Computed properties of NbMoB2 (Pmc21)

This crystal was derived from NbWB2 (Pmc21) by replacing W by Mo.

How was it computed?
The geometry is from r2SCAN (500 eV cutoff) under symmetry constraints. Values from the hybrid HSE06 and PBEsol follow a separate relaxation.

Computing times, on virtual CPUs of a shared AMD EPYC server
Method | k-points | One run
r2SCAN | 12×8×6 | 80 s on 1 CPU
PBEsol | 12×8×6 | 57 s on 1 CPU
r2SCAN+SOC | 12×8×6 | 84 s on 2 CPUs
HSE06 | 10×7×5 | 62 s on 4 CPUs
HISS | 10×7×5 | 54 s on 4 CPUs
One run is the wall time to compute the 8-atom cell from scratch, at fixed geometry with those k-points, plus any analysis of its bands, orbitals and charges, which differs between methods.

The resistivity is only the part that phonons cause in a perfect, ordered crystal, by the Boltzmann equation with harmonic phonons and no thermal expansion. In tests, half of 74 compounds measured 1.1 to 2 times r2SCAN's value, or 1.2 to 2.1 times PBEsol's, in part from their defects. A quarter measured more, carbides often several times as much, and a few about a third less than was computed. The mean over directions is the inverse of the mean conductivity, and is near a polycrystal's value. HSE06 tends to make a metal's bands too wide and its moments too large, so a GGA is often nearer to measurement.

What does the calculation predict?
Property | Method and value
Formation energy (eV/atom) | r2SCAN gives −0.681, HSE06 gives −0.737, PBEsol gives −0.699
Volume per atom (Å³) | r2SCAN gives 10.85, HSE06 gives 10.69, PBEsol gives 10.68
Resistivity from phonons at 300 K (mean over directions), in μΩ cm | r2SCAN gives 25.6, PBEsol gives 22.8
Bulk modulus (GPa) | PBEsol gives 302

It has no band gap in r2SCAN, and the states at the Fermi level are mainly Mo d and Nb d. It has none in HSE06 or HISS either.

What is known of its stability?
At 0 K, r2SCAN finds no imaginary vibration in a supercell of 192 atoms.

Where are the atoms?
The crystal is orthorhombic (Pmc21). Its primitive cell in extended XYZ format, in Å:
8
Lattice="3.1272 0 0 0 4.6058 0 0 0 6.027" pbc="T T T"
B 0 1.641 3.858
B 0 2.964 0.845
B 1.564 0.722 4.258
B 1.564 3.884 1.244
Nb 0 0.594 6.025
Nb 0 4.012 3.012
Mo 1.564 1.697 2.113
Mo 1.564 2.909 5.127